Rh2SnSiS2 (P21)

Rh2SnSiS2 was modelled from RhSnS (P21/c) by making a 2 + 2 superlattice of Sn and Si (001) planes (on the ordered crystal's own axes).

Method
VASP relaxed the cell in r2SCAN, with PBE PAW potentials (Si, S, Rh_pv, Sn_d), a 450 eV cutoff, Gaussian smearing of 0.1 eV. That geometry also served for the hybrid HSE06 (VASP). A copy was also relaxed with PBEsol (VASP).

Computing times, on virtual CPUs of a shared AMD EPYC server
Method | k-points | One run
r2SCAN (VASP) | 4×5×5 | not given
r2SCAN (GPAW) | 4×5×5 | 12 min on 8 CPUs
PBEsol (VASP) | 4×5×5 | not given
HSE06 (VASP) | 2×3×3 | not given
One run is the wall time to compute the 12-atom cell from scratch, at fixed geometry with those k-points, plus any analysis of its bands, orbitals and charges, which differs between methods.

The formation energy's elemental references include the S8 molecule.

Structure
The crystal is monoclinic (P21). Its primitive cell in POSCAR format:
Rh2SnSiS2
1.0
0 -6.0646 0
-6.0256 0 -0.0487
2.2284 0 -5.6431
S Rh Si Sn
4 4 2 2
Direct
0.3667 0.844 0.6877
0.6171 0.1583 0.3105
0.8667 0.156 0.8123
0.1171 0.8417 0.1895
0.4992 0.774 0.3096
0.5072 0.2023 0.7056
0.9992 0.226 0.1904
0.0072 0.7977 0.7944
0.876 0.6495 0.3716
0.376 0.3505 0.1284
0.1338 0.355 0.6228
0.6338 0.645 0.8772

Properties
Property | Method and value
Band gap (eV) | r2SCAN gives 0.00, HSE06 gives 0.27
Formation energy (eV/atom) | r2SCAN gives −0.564, PBEsol gives −0.591
Volume per atom (Å³) | r2SCAN gives 17.24, PBEsol gives 16.85

It has no band gap in r2SCAN.

Stability
At 0 K, the machine-learned potential MACE-MPA-0 finds no imaginary vibration at the zone centre.